Relaxed structures: Hg2In

In Hg2In, every Hg atom was replaced by Cd or Pb. Each began in the structure of Hg2In, and the atoms and the lattice relaxed within its symmetry.

Hg2In (I4/mmm), relaxed in PBEsol (VASP):
{"group": "I4/mmm", "cell": {"a": 3.683, "c": 10.719}, "sites": [["Hg", "4e", 0, 0, 0.3318], ["In", "2a", 0, 0, 0]]}

Cd2In (I4/mmm), unstable to distortion according to a learned potential, relaxed in PBEsol (VASP):
{"group": "I4/mmm", "cell": {"a": 3.995, "c": 8.639}, "sites": [["Cd", "4e", 0, 0, 0.3342], ["In", "2a", 0, 0, 0]]}

Pb2In (I4/mmm), held on the lattice of Hg2In, relaxed in PBEsol (VASP):
{"group": "I4/mmm", "cell": {"a": 3.682, "c": 10.723}, "sites": [["In", "2a", 0, 0, 0], ["Pb", "4e", 0, 0, 0.3395]]}
